Relaxed structures: Hf2CSn

In Hf2CSn, every Hf atom was replaced by Ti, Zr or Nb. Each began in the structure of Hf2CSn, and the atoms and the lattice relaxed within its symmetry.

Hf2CSn (P63/mmc), relaxed in SCAN (VASP):
{"group": "P6_3/mmc", "cell": {"a": 3.31, "c": 14.3}, "sites": [["C", "2a", 0, 0, 0], ["Hf", "4f", "1/3", "2/3", 0.0848], ["Sn", "2d", "1/3", "2/3", 0.75]]}

Nb2CSn (P63/mmc), relaxed in PBE (VASP):
{"group": "P6_3/mmc", "cell": {"a": 3.265, "c": 13.893}, "sites": [["C", "2a", 0, 0, 0], ["Nb", "4f", "1/3", "2/3", 0.0821], ["Sn", "2d", "1/3", "2/3", 0.75]]}

Nb2CSn (P63/mmc), relaxed in SCAN (VASP):
{"group": "P6_3/mmc", "cell": {"a": 3.26, "c": 13.673}, "sites": [["C", "2a", 0, 0, 0], ["Nb", "4f", "1/3", "2/3", 0.083], ["Sn", "2d", "1/3", "2/3", 0.75]]}

Ti2CSn (P63/mmc), held on the lattice of Hf2CSn, relaxed in PBE (VASP):
{"group": "P6_3/mmc", "cell": {"a": 3.341, "c": 14.491}, "sites": [["C", "2a", 0, 0, 0], ["Sn", "2d", "1/3", "2/3", 0.75], ["Ti", "4f", "1/3", "2/3", 0.0747]]}
